Relaxed structures: ZrPtGe

Biaxial strain was applied to ZrPtGe in the (001) plane. Positive strain is tensile. The atoms and the rest of the lattice relaxed, so that the only stress is the imposed one.

ZrPtGe (Pnma), -1% biaxial strain in the (001) plane, relaxed in r2SCAN (VASP):
{"group": "Pnma", "cell": {"a": 6.627, "b": 3.948, "c": 7.758}, "sites": [["Ge", "4c", 0.2454, 0.75, 0.6213], ["Pt", "4c", 0.1448, 0.25, 0.4345], ["Zr", "4c", 0.0286, 0.25, 0.8179]]}

ZrPtGe (Pnma), -1% biaxial strain in the (001) plane, relaxed in PBEsol (VASP):
{"group": "Pnma", "cell": {"a": 6.568, "b": 3.923, "c": 7.725}, "sites": [["Ge", "4c", 0.246, 0.75, 0.6222], ["Pt", "4c", 0.1444, 0.25, 0.4359], ["Zr", "4c", 0.0297, 0.25, 0.818]]}

ZrPtGe (Pnma), -0.5% biaxial strain in the (001) plane, relaxed in r2SCAN (VASP):
{"group": "Pnma", "cell": {"a": 6.66, "b": 3.968, "c": 7.727}, "sites": [["Ge", "4c", 0.2455, 0.75, 0.6211], ["Pt", "4c", 0.1446, 0.25, 0.4351], ["Zr", "4c", 0.0279, 0.25, 0.8174]]}

ZrPtGe (Pnma), -0.5% biaxial strain in the (001) plane, relaxed in PBEsol (VASP):
{"group": "Pnma", "cell": {"a": 6.601, "b": 3.943, "c": 7.695}, "sites": [["Ge", "4c", 0.246, 0.75, 0.6221], ["Pt", "4c", 0.1442, 0.25, 0.4365], ["Zr", "4c", 0.0289, 0.25, 0.8176]]}

ZrPtGe (Pnma), +0.5% biaxial strain in the (001) plane, relaxed in r2SCAN (VASP):
{"group": "Pnma", "cell": {"a": 6.727, "b": 4.008, "c": 7.67}, "sites": [["Ge", "4c", 0.2458, 0.75, 0.6206], ["Pt", "4c", 0.1442, 0.25, 0.4362], ["Zr", "4c", 0.0263, 0.25, 0.8164]]}

ZrPtGe (Pnma), +0.5% biaxial strain in the (001) plane, relaxed in PBEsol (VASP):
{"group": "Pnma", "cell": {"a": 6.668, "b": 3.983, "c": 7.636}, "sites": [["Ge", "4c", 0.2459, 0.75, 0.6216], ["Pt", "4c", 0.1438, 0.25, 0.4376], ["Zr", "4c", 0.0272, 0.25, 0.8167]]}

ZrPtGe (Pnma), +1% biaxial strain in the (001) plane, relaxed in r2SCAN (VASP):
{"group": "Pnma", "cell": {"a": 6.761, "b": 4.028, "c": 7.642}, "sites": [["Ge", "4c", 0.2458, 0.75, 0.6203], ["Pt", "4c", 0.144, 0.25, 0.4367], ["Zr", "4c", 0.0254, 0.25, 0.8159]]}

ZrPtGe (Pnma), +1% biaxial strain in the (001) plane, relaxed in PBEsol (VASP):
{"group": "Pnma", "cell": {"a": 6.701, "b": 4.003, "c": 7.609}, "sites": [["Ge", "4c", 0.2459, 0.75, 0.6213], ["Pt", "4c", 0.1436, 0.25, 0.438], ["Zr", "4c", 0.0263, 0.25, 0.8162]]}

ZrPtGe (Pnma), +1% biaxial strain in the (001) plane, other dimensions held, relaxed in r2SCAN (VASP):
{"group": "Pnma", "cell": {"a": 6.761, "b": 4.028, "c": 7.698}, "sites": [["Ge", "4c", 0.2457, 0.75, 0.6203], ["Pt", "4c", 0.1441, 0.25, 0.4361], ["Zr", "4c", 0.026, 0.25, 0.816]]}

ZrPtGe (Pnma), +1% biaxial strain in the (001) plane, other dimensions held, relaxed in PBEsol (VASP):
{"group": "Pnma", "cell": {"a": 6.701, "b": 4.003, "c": 7.664}, "sites": [["Ge", "4c", 0.2458, 0.75, 0.6213], ["Pt", "4c", 0.1436, 0.25, 0.4375], ["Zr", "4c", 0.0269, 0.25, 0.8164]]}
